Crystal record: Lu2AlGaB8 (Amm2)

This crystal was modelled from LuAlB4 (Cmmm) by replacing 50% of the Al by Ga in an ordered pattern.

How was it computed?
We optimised the atoms and lattice with plane-wave r2SCAN in our DFT code, keeping the symmetry. For comparison we relaxed it with PBEsol (our DFT code) and the machine-learned potential SevenNet-l3i5.

Computing times, on virtual CPUs of a shared Intel Xeon (Granite Rapids) server
Method | k-points | One run
r2SCAN (our DFT code) | 6×6×9 | 3.5 min on 1 CPU
PBEsol (our DFT code) | 6×6×9 | 1.9 min on 1 CPU
SCAN (VASP) | 6×6×9 | not given
SevenNet-l3i5 | n/a | 1 s on 1 CPU
One run is the wall time to compute the 12-atom cell from scratch, at fixed geometry with those k-points, plus any analysis of its bands, orbitals and charges, which differs between methods.

The density of states is a broadened average over interpolated bands, and can be 20% or more from the value at the Fermi level itself.

Where are the atoms?
The crystal is orthorhombic (Amm2). Its primitive cell in extended XYZ format, in Å:
12
Lattice="3.6286 -4.6223 0 3.6286 4.6223 0 0 0 3.5568" pbc="T T T"
B 5.237 -1.488 1.778
B 3.617 0.859 1.778
B 6.39 0 1.778
B 5.237 1.488 1.778
B 2.01 -1.475 1.778
B 0.871 0 1.778
B 3.617 -0.859 1.778
B 2.01 1.475 1.778
Ga 4.976 0 0
Al 2.323 0 0
Lu 3.627 2.775 0
Lu 3.627 -2.775 0

What is known of its stability?
At 0 K, r2SCAN finds no imaginary vibration at the zone centre.

What does the calculation predict?
Property | r2SCAN | PBEsol | SevenNet-l3i5
Formation energy (eV/atom) | −0.426 | −0.415 | −0.420
Volume per atom (Å³) | 9.94 | 9.78 | 9.99
Bulk modulus (GPa) | n/a | 180 | 191
Density of states within 0.4 eV of E_F (states/eV per atom) | 0.11 | 0.12 | n/a
Shear modulus (GPa) | n/a | 130 | 101
Debye temperature from elasticity (K) | n/a | 638 | 570

It has no band gap in r2SCAN, and the states at the Fermi level are mainly B p and Lu d. With 7×7×12 k-points in place of 6×6×9, r2SCAN gives a density of states within 0.4 eV of E_F of 0.13 states/eV per atom.